Computed properties of Ba2GeSiN4 (I-4)

This crystal was modelled from Ca2GeSiN4 (I-4) by replacing Ca by Ba.

Method
Structure relaxed by r2SCAN in our DFT code. Also run on that structure: the hybrid HSE06 (our DFT code) and LDA+SOC (VASP). Relaxed separately: PBEsol (our DFT code).

Computing times, on virtual CPUs of a shared AMD EPYC server
Method | k-points | One run
r2SCAN (our DFT code) | 7×7×7 | 83 s on 1 CPU
PBEsol (our DFT code) | 7×7×7 | 38 s on 1 CPU
LDA+SOC (VASP) | 7×7×7 | not given
r2SCAN+D3(BJ) (our DFT code) | 7×7×7 | 36 s on 1 CPU
TASK (GPAW) | 7×7×7 | not given
B3PW91 (VASP) | 4×4×4 | not given
HSE06 (our DFT code) | 4×4×4 | 64 s on 1 CPU
RPA@r2SCAN (VASP) | n/a | not given
HSE06+BSE (VASP) | 6×6×6 | not given
One run is the wall time to compute the 8-atom cell from scratch, at fixed geometry with those k-points, plus any analysis of its bands, orbitals and charges, which differs between methods. The time of a method with +BSE in its name includes its semilocal bands and screening, but not the run whose gap it borrows. The RPA's time for a cell covers about twenty starts of its program, on the primitive cell and several k-meshes, which count as one run.

Structure
data_Ba2GeSiN4
_symmetry_space_group_name_H-M 'I-4'
_symmetry_Int_Tables_number 82
_cell_length_a 5.679
_cell_length_b 5.679
_cell_length_c 7.488
_cell_angle_alpha 90
_cell_angle_beta 90
_cell_angle_gamma 90
loop_
_atom_site_label
_atom_site_fract_x
_atom_site_fract_y
_atom_site_fract_z
N1 0.2407 0.3886 0.1287
Si1 0 0.5 0.25
Ba1 0 0 0
Ba2 0.5 0 0.25
Ge1 0 0 0.5

Ba has 4 N at 2.77 to 2.80 Å; Si has 4 N at 1.76 Å; Ge has 4 N at 1.87 Å.

Stability
At 0 K, r2SCAN finds no imaginary vibration at the zone centre, though the machine-learned potential MACE-MPA-0+D3(BJ) finds it unstable, with imaginary vibration in a supercell of 64 atoms (down to 33i cm⁻¹). The RPA's numerical error is about 5 meV per atom in a crystal with a clear gap and 15 in one without, or at times three times that, so it doesn't resolve smaller differences. In RPA@r2SCAN (VASP), at the r2SCAN geometry, this crystal's formation energy from the elements is −0.876 eV/atom.

Properties
Property | Method and value
Band gap (eV) | r2SCAN gives 2.79, HSE06 gives 3.53, PBEsol gives 2.38, LDA+SOC gives 2.24
Formation energy (eV/atom) | r2SCAN gives −0.933, PBEsol gives −0.883
Volume per atom (Å³) | r2SCAN gives 15.09, PBEsol gives 14.84
Mean static permittivity | r2SCAN gives 19.4, PBEsol gives 19.9
Bulk modulus (GPa) | PBEsol gives 125
Harmonic-mean electron mass (m_e) | PBEsol gives 1.295

In r2SCAN the gap is indirect; the valence edge is mainly N p; the conduction edge is mainly Ba d. Excitons were added by the Bethe-Salpeter equation (HSE06+BSE, in VASP), on r2SCAN bands moved rigidly to the gap of HSE06. The equation's k-mesh and limited bands can put its refractive index 5% off, or 10% near the absorption edge. HSE06's gap is often 1 to 3 eV too narrow in a wide-gap crystal, and about 1 eV in a thin film, which puts the excitons too low by as much, and an index up to 15% too high. In HSE06+BSE, the mean refractive index at 589 nm is 2.52. The cohesive energies that follow leave out zero-point motion and spin-orbit coupling. Auxiliary-field quantum Monte Carlo (AFQMC, in our DFT code with VASP) gives a cohesive energy of 4.92 ± 0.07 eV/atom at the r2SCAN geometry, while PBEsol gives 5.26, r2SCAN gives 4.89, Hartree-Fock gives 2.60 and the RPA on Hartree-Fock's orbitals gives 4.45.